Computed properties of MnNiCl4 (P4/nbm)

This crystal was derived from MnNiF4 (P222; itself made from MnF2 by substitution) by replacing F by Cl.

Structure relaxed by PBEsol in the program Quantum ESPRESSO.

Computing times, on virtual CPUs of a shared server
Method | k-points | One run
PBEsol (Quantum ESPRESSO) | 5×5×5 | 4 min on 8 CPUs
One run is the wall time to compute the 12-atom cell from scratch, at fixed geometry with those k-points, plus any analysis of its bands, orbitals and charges, which differs between methods.

A machine-learned potential finds that this structure, once disturbed, distorts and gains at least 200 meV per atom. The density of states is a broadened average over interpolated bands, and can be 20% or more from the value at the Fermi level itself. PBEsol often misses the gap of magnetic compounds like this one. The formation energy's elemental references include antiferromagnetic fcc Mn. Bulk MnNiCl4 was computed with one antiparallel order, which can lower its symmetry. At its relaxed geometry under PBEsol, the parallel order ends about 100 meV per magnetic atom higher, and no other order was tried.

The crystal is tetragonal, P4/nbm (No. 125, origin choice 1), with a = 6.246 Å, c = 5.861 Å. Its sites are Cl 8m (0.317, 0.183, 0.262); Mn 2b (0, 0, 1/2); Ni 2c (0, 1/2, 0).

Property | PBEsol
Formation energy (eV/atom) | −0.625
Spin moment per atom (μB) | 0.50
Volume per atom (Å³) | 19.05
Density of states within 0.4 eV of E_F (states/eV per atom) | 0.53

It has no band gap in PBEsol, and the states at the Fermi level are mainly Ni d and Cl p. Local-orbital vdW-DF2 in the program SIESTA disagrees on the formation energy, giving −1.131 eV/atom.